Relaxed structures: Pt4Se3S3Te2

In a sheet of Pt4Se3S3Te2, every Pt atom was replaced by V, Zr, Sn or Hf. Each began in the structure of Pt4Se3S3Te2, and the atoms and the in-plane lattice relaxed within its symmetry.

A sheet of Pt4Se3S3Te2, relaxed in PBE+D3(BJ) (VASP):
12
Lattice="5.6105 3.2392 0 -1.871 3.2407 0 0 0 20.5048" pbc="T T F"
Se 0.003 2.162 6.308
S 3.737 2.158 6.466
Pt 5.588 3.226 7.667
Pt 1.89 3.252 7.686
Te 1.856 1.072 9.112
Te 3.755 4.328 9.163
Se 3.726 2.151 11.542
S 0.015 2.169 11.752
Pt 0.006 0.004 12.841
Pt 1.864 3.236 12.85
S 3.73 4.314 13.955
Se 1.879 1.085 14.205

A sheet of V4Se3S3Te2, spin-polarized, relaxed in PBE+D3(BJ) (VASP):
12
Lattice="4.972 2.8706 0 -1.6528 2.8627 0 0 0 20.7202" pbc="T T F"
Se 0.018 1.919 5.575
S 3.311 1.912 5.737
V 4.928 2.845 7.08
V 1.71 2.896 7.101
Te 1.645 0.95 8.962
Te 3.339 3.836 8.994
Se 3.304 1.907 11.968
S 0.005 1.911 12.152
V 1.65 2.861 13.549
V 4.971 2.87 13.544
S 3.309 3.819 14.942
Se 1.655 0.956 15.155

A sheet of Zr4Se3S3Te2, relaxed in PBE+D3(BJ) (VASP):
12
Lattice="5.6023 3.2345 0 -1.864 3.2286 0 0 0 21.1565" pbc="T T F"
Se 0.013 2.16 5.757
S 3.725 2.151 5.972
Zr 1.882 3.239 7.325
Zr 5.582 3.223 7.303
Te 1.847 1.066 9.262
Te 3.749 4.317 9.265
Se 3.731 2.154 12.137
S 0.012 2.159 12.335
Zr 0.008 0.004 13.758
Zr 1.868 3.231 13.755
S 3.736 4.309 15.152
Se 1.87 1.08 15.381

A sheet of Sn4Se3S3Te2, relaxed in PBE+D3(BJ) (VASP):
12
Lattice="5.7025 3.2923 0 -1.9049 3.2994 0 0 0 21.063" pbc="T T F"
Se 0.007 2.204 5.644
S 3.789 2.188 5.829
Sn 5.688 3.284 7.239
Sn 1.909 3.302 7.281
Te 1.884 1.088 9.203
Te 3.821 4.406 9.196
Se 3.799 2.193 12.124
S 0.005 2.202 12.295
Sn 0.002 0.001 13.742
Sn 1.899 3.296 13.751
S 3.798 4.393 15.175
Se 1.901 1.097 15.358

A sheet of Hf4Se3S3Te2, relaxed in PBE+D3(BJ) (VASP):
12
Lattice="5.5648 3.2128 0 -1.8527 3.209 0 0 0 21.1254" pbc="T T F"
Se 0.01 2.145 5.735
S 3.701 2.137 5.947
Hf 1.869 3.218 7.292
Hf 5.544 3.201 7.273
Te 1.836 1.06 9.204
Te 3.721 4.288 9.208
Se 3.706 2.14 12.158
S 0.012 2.146 12.355
Hf 0.007 0.004 13.761
Hf 1.856 3.211 13.763
S 3.71 4.281 15.146
Se 1.859 1.073 15.372

A sheet of Hf4Se3S3Te2, held on the lattice of Pt4Se3S3Te2, relaxed in PBE+D3(BJ) (VASP):
12
Lattice="5.6089 3.2383 0 -1.871 3.2407 0 0 0 20.5048" pbc="T T F"
Se 0.005 2.163 5.46
S 3.728 2.152 5.672
Hf 1.881 3.247 6.999
Hf 5.586 3.225 6.981
Te 1.852 1.069 8.894
Te 3.749 4.325 8.899
Se 3.735 2.157 11.854
S 0.011 2.167 12.053
Hf 0.008 0.004 13.442
Hf 1.869 3.24 13.444
S 3.74 4.32 14.811
Se 1.876 1.083 15.039
